Relaxed structures: Ga3AlAs4

Hydrostatic pressure was applied to Ga3AlAs4. The atoms and the lattice relaxed at each pressure.

Ga3AlAs4 (Amm2), relaxed in PBE (GPAW):
{"group": "Amm2", "cell": {"a": 4.077, "b": 8.147, "c": 11.504}, "sites": [["Al", "2a", 0, 0, 0.0004], ["As", "2b", 0.5, 0, 0.1238], ["As", "2b", 0.5, 0, 0.6249], ["As", "4d", 0, 0.2488, 0.8755], ["Ga", "2a", 0, 0, 0.4998], ["Ga", "4e", 0.5, 0.2497, 0.25]]}

Ga3AlAs4 (Amm2), relaxed in RPBE+D3 (VASP):
{"group": "Amm2", "cell": {"a": 4.046, "b": 8.086, "c": 11.418}, "sites": [["Al", "2a", 0, 0, 0.0003], ["As", "2b", 0.5, 0, 0.124], ["As", "2b", 0.5, 0, 0.6249], ["As", "4d", 0, 0.249, 0.8755], ["Ga", "2a", 0, 0, 0.4998], ["Ga", "4e", 0.5, 0.2497, 0.25]]}

Ga3AlAs4 (Amm2), relaxed in r2SCAN (GPAW):
{"group": "Amm2", "cell": {"a": 4.02, "b": 8.035, "c": 11.349}, "sites": [["Al", "2a", 0, 0, 0.0004], ["As", "2b", 0.5, 0, 0.1244], ["As", "2b", 0.5, 0, 0.625], ["As", "4d", 0, 0.2494, 0.8752], ["Ga", "2a", 0, 0, 0.4997], ["Ga", "4e", 0.5, 0.2496, 0.25]]}

Ga3AlAs4 (Amm2), at 2 GPa, relaxed in PBE (GPAW):
{"group": "Amm2", "cell": {"a": 4.038, "b": 8.068, "c": 11.392}, "sites": [["Al", "2a", 0, 0, 0.0004], ["As", "2b", 0.5, 0, 0.1238], ["As", "2b", 0.5, 0, 0.6249], ["As", "4d", 0, 0.2488, 0.8755], ["Ga", "2a", 0, 0, 0.4997], ["Ga", "4e", 0.5, 0.2497, 0.25]]}

Ga3AlAs4 (Amm2), at 4 GPa, relaxed in PBE (GPAW):
{"group": "Amm2", "cell": {"a": 4.003, "b": 7.999, "c": 11.293}, "sites": [["Al", "2a", 0, 0, 0.0004], ["As", "2b", 0.5, 0, 0.1238], ["As", "2b", 0.5, 0, 0.6249], ["As", "4d", 0, 0.2488, 0.8755], ["Ga", "2a", 0, 0, 0.4997], ["Ga", "4e", 0.5, 0.2496, 0.25]]}

Ga3AlAs4 (Amm2), at 6 GPa, relaxed in PBE (GPAW):
{"group": "Amm2", "cell": {"a": 3.973, "b": 7.938, "c": 11.206}, "sites": [["Al", "2a", 0, 0, 0.0004], ["As", "2b", 0.5, 0, 0.1238], ["As", "2b", 0.5, 0, 0.6249], ["As", "4d", 0, 0.2487, 0.8755], ["Ga", "2a", 0, 0, 0.4997], ["Ga", "4e", 0.5, 0.2496, 0.25]]}

Ga3AlAs4 (Amm2), at 8 GPa, relaxed in PBE (GPAW):
{"group": "Amm2", "cell": {"a": 3.945, "b": 7.882, "c": 11.126}, "sites": [["Al", "2a", 0, 0, 0.0005], ["As", "2b", 0.5, 0, 0.1238], ["As", "2b", 0.5, 0, 0.6249], ["As", "4d", 0, 0.2486, 0.8755], ["Ga", "2a", 0, 0, 0.4997], ["Ga", "4e", 0.5, 0.2497, 0.25]]}

Ga3AlAs4 (Amm2), at 8 GPa, relaxed in RPBE+D3 (VASP):
{"group": "Amm2", "cell": {"a": 3.918, "b": 7.828, "c": 11.05}, "sites": [["Al", "2a", 0, 0, 0.0005], ["As", "2b", 0.5, 0, 0.1243], ["As", "2b", 0.5, 0, 0.6248], ["As", "4d", 0, 0.2491, 0.8753], ["Ga", "2a", 0, 0, 0.4997], ["Ga", "4e", 0.5, 0.2499, 0.25]]}

Ga3AlAs4 (Amm2), at 8 GPa, relaxed in r2SCAN (GPAW):
{"group": "Amm2", "cell": {"a": 3.905, "b": 7.804, "c": 11.021}, "sites": [["Al", "2a", 0, 0, 0.0005], ["As", "2b", 0.5, 0, 0.1245], ["As", "2b", 0.5, 0, 0.6248], ["As", "4d", 0, 0.2492, 0.8752], ["Ga", "2a", 0, 0, 0.4996], ["Ga", "4e", 0.5, 0.2497, 0.25]]}

Ga3AlAs4 (Amm2), at 8 GPa, relaxed in LDA (CP2K):
{"group": "Amm2", "cell": {"a": 3.866, "b": 7.724, "c": 10.902}, "sites": [["Al", "2a", 0, 0, 0.0005], ["As", "2b", 0.5, 0, 0.1246], ["As", "2b", 0.5, 0, 0.6248], ["As", "4d", 0, 0.2494, 0.8752], ["Ga", "2a", 0, 0, 0.4997], ["Ga", "4e", 0.5, 0.2498, 0.25]]}
